Crystal record: Ag2Al2S3Te (C2)

This crystal was built from Cu2Al2S3Te (C2) by replacing Cu by Ag.

r2SCAN: meta-GGA DFT (VASP), gave the structure
G0W0@HSE06: many-body GW (VASP), at the r2SCAN geometry
PBEsol: plane-wave DFT (VASP), relaxed for itself

Computing times, on virtual CPUs of a shared Intel Xeon server
Method | k-points | One run
r2SCAN (VASP) | 5×5×5 | not given
PBEsol (VASP) | 5×5×5 | not given
MS2 (GPAW) | 5×5×5 | 4.5 min on 6 CPUs
HSE06 (VASP) | 3×3×3 | not given
G0W0@HSE06 (VASP) | 2×2×2 | not given
evGW0@r2SCAN (VASP) | 2×2×2 | not given
One run is the wall time to compute the 8-atom cell from scratch, at fixed geometry with those k-points, plus any analysis of its bands, orbitals and charges, which differs between methods. Semilocal runs correct the energies, forces and stresses of HSE06 (VASP) for a coarse k-mesh, and a single run's time leaves them out.

The G0W0@HSE06 k-mesh misses a band edge, which was reached by a step of 0.08 eV along the r2SCAN bands. Spin-orbit coupling is left out of the properties listed below, though the crystal holds Te. The formation energy's elemental references include the S8 molecule.

The crystal is monoclinic, C2 (No. 5), with a = 12.029 Å, b = 5.789 Å, c = 6.025 Å, β = 117.4°. Its sites are Al 4c (0.3686, 0.042, 0.603); S 2b (0, 0.743, 1/2), 4c (0.2490, 0.284, 0.698); Ag 4c (0.3590, 0.497, 0.127); Te 2a (0, 0.299, 0).

At 0 K, PBEsol finds a vibration that is very soft or unstable.

Property | Method and value
Band gap (eV) | r2SCAN gives 2.06, G0W0@HSE06 gives 3.01, PBEsol gives 1.44
Formation energy (eV/atom) | r2SCAN gives −0.774, PBEsol gives −0.618
Volume per atom (Å³) | r2SCAN gives 23.28, PBEsol gives 22.69
Bulk modulus (GPa) | r2SCAN gives 60, PBEsol gives 65
Harmonic-mean electron mass (m_e) | r2SCAN gives 0.228, PBEsol gives 0.188
Long-wavelength refractive index | PBEsol gives 2.63

In r2SCAN the gap is nearly direct; the valence edge is mainly Ag d, S p and Te p; the conduction edge is mainly S s and Ag s. The self-consistent evGW0@r2SCAN in the program VASP gives a band gap of 2.90 eV.